Relaxed structures: Sb2Te3

One point defect at a time was put into Sb2Te3: Sb vacancy; Te vacancy (6-fold site). The perfect cell has 35 atoms. Its lattice was held, and the atoms relaxed.

A neutral Sb vacancy in Sb2Te3 (R-3m), 35-atom cell, relaxed in PBE+D3(BJ) (VASP):
{"group": "R3", "cell": {"a": 11.308, "c": 29.819}, "sites": [["Sb", "3a", 0, 0, 0.1134], ["Sb", "9b", 0.0351, 0.8, 0.7779], ["Sb", "9b", 0.0549, 0.8111, 0.9811], ["Sb", "9b", 0.1385, 0.423, 0.3134], ["Sb", "9b", 0.1396, 0.4269, 0.1145], ["Te", "3a", 0, 0, 0.5052], ["Te", "3a", 0, 0, 0.7151], ["Te", "3a", 0, 0, 0.9249], ["Te", "9b", 0.0449, 0.8062, 0.5903], ["Te", "9b", 0.0474, 0.8137, 0.381], ["Te", "9b", 0.0475, 0.8102, 0.1714], ["Te", "9b", 0.1423, 0.4284, 0.7146], ["Te", "9b", 0.1426, 0.4305, 0.5052], ["Te", "9b", 0.1457, 0.4326, 0.9261]]}

A neutral Te vacancy (6-fold site) in Sb2Te3 (R-3m), 35-atom cell, relaxed in PBE+D3(BJ) (VASP):
{"group": "R-3", "cell": {"a": 11.308, "c": 29.819}, "sites": [["Sb", "6c", 0, 0, 0.3961], ["Sb", "18f", 0.0439, 0.8215, 0.0651], ["Sb", "18f", 0.0518, 0.8128, 0.2681], ["Te", "6c", 0, 0, 0.2102], ["Te", "18f", 0.0367, 0.8011, 0.4543], ["Te", "18f", 0.0477, 0.8075, 0.8756], ["Te", "18f", 0.05, 0.8083, 0.6671]]}
